Relaxed structures: HfZrTiN3

One point defect at a time was put into HfZrTiN3: N vacancy (next to 3 Ti and 3 Zr); B interstitial. The perfect cell has 24 atoms. Its lattice was held, and the atoms relaxed.

A neutral N vacancy (next to 3 Ti and 3 Zr) in HfZrTiN3 (P3m1), 24-atom cell, relaxed in r2SCAN (VASP):
{"group": "P3m1", "cell": {"a": 6.315, "c": 7.692}, "sites": [["Hf", "1a", 0, 0, 0.8236], ["Hf", "3d", 0.5003, 0.0006, 0.8252], ["N", "1b", "1/3", "2/3", 0.6595], ["N", "1c", "2/3", "1/3", 0.9914], ["N", "3d", 0.0001, 0.5001, 0.3494], ["N", "3d", 0.1673, 0.3347, 0.9898], ["N", "3d", 0.3313, 0.1657, 0.6603], ["Ti", "1c", "2/3", "1/3", 0.4954], ["Ti", "3d", 0.1739, 0.3478, 0.5033], ["Zr", "1b", "1/3", "2/3", 0.1773], ["Zr", "3d", 0.3364, 0.1682, 0.1731]]}

A neutral N vacancy (next to 3 Ti and 3 Zr) in HfZrTiN3 (P3m1), 24-atom cell, relaxed in LDA (VASP):
{"group": "P3m1", "cell": {"a": 6.233, "c": 7.593}, "sites": [["Hf", "1a", 0, 0, 0.8225], ["Hf", "3d", 0.5004, 0.0007, 0.825], ["N", "1b", "1/3", "2/3", 0.6575], ["N", "1c", "2/3", "1/3", 0.9936], ["N", "3d", 0.0004, 0.5002, 0.3498], ["N", "3d", 0.1667, 0.3334, 0.9923], ["N", "3d", 0.331, 0.1655, 0.6567], ["Ti", "1c", "2/3", "1/3", 0.4969], ["Ti", "3d", 0.1748, 0.3495, 0.5047], ["Zr", "1b", "1/3", "2/3", 0.1767], ["Zr", "3d", 0.338, 0.169, 0.1724]]}

A neutral B interstitial in HfZrTiN3 (P3m1), 24-atom cell, relaxed in r2SCAN (VASP):
{"group": "P3m1", "cell": {"a": 6.315, "c": 7.692}, "sites": [["B", "1a", 0, 0, 0.0232], ["Hf", "1a", 0, 0, 0.75], ["Hf", "3d", 0.0055, 0.5028, 0.8401], ["N", "1a", 0, 0, 0.387], ["N", "1b", "1/3", "2/3", 0.6633], ["N", "1c", "2/3", "1/3", 0.0001], ["N", "3d", 0.0007, 0.5003, 0.3541], ["N", "3d", 0.1397, 0.2793, 0.9817], ["N", "3d", 0.3566, 0.1783, 0.6606], ["Ti", "1c", "2/3", "1/3", 0.5169], ["Ti", "3d", 0.1798, 0.3595, 0.4932], ["Zr", "1b", "1/3", "2/3", 0.1714], ["Zr", "3d", 0.3399, 0.1699, 0.1945]]}

A neutral B interstitial in HfZrTiN3 (P3m1), 24-atom cell, relaxed in LDA (VASP):
{"group": "P3m1", "cell": {"a": 6.233, "c": 7.593}, "sites": [["B", "1a", 0, 0, 0.025], ["Hf", "1a", 0, 0, 0.7534], ["Hf", "3d", 0.0029, 0.5015, 0.837], ["N", "1a", 0, 0, 0.3808], ["N", "1b", "1/3", "2/3", 0.663], ["N", "1c", "2/3", "1/3", 0.0018], ["N", "3d", 0.0038, 0.5019, 0.3544], ["N", "3d", 0.1407, 0.2815, 0.9857], ["N", "3d", 0.3545, 0.1772, 0.6564], ["Ti", "1c", "2/3", "1/3", 0.5149], ["Ti", "3d", 0.1787, 0.3574, 0.4959], ["Zr", "1b", "1/3", "2/3", 0.1715], ["Zr", "3d", 0.3416, 0.1708, 0.1951]]}
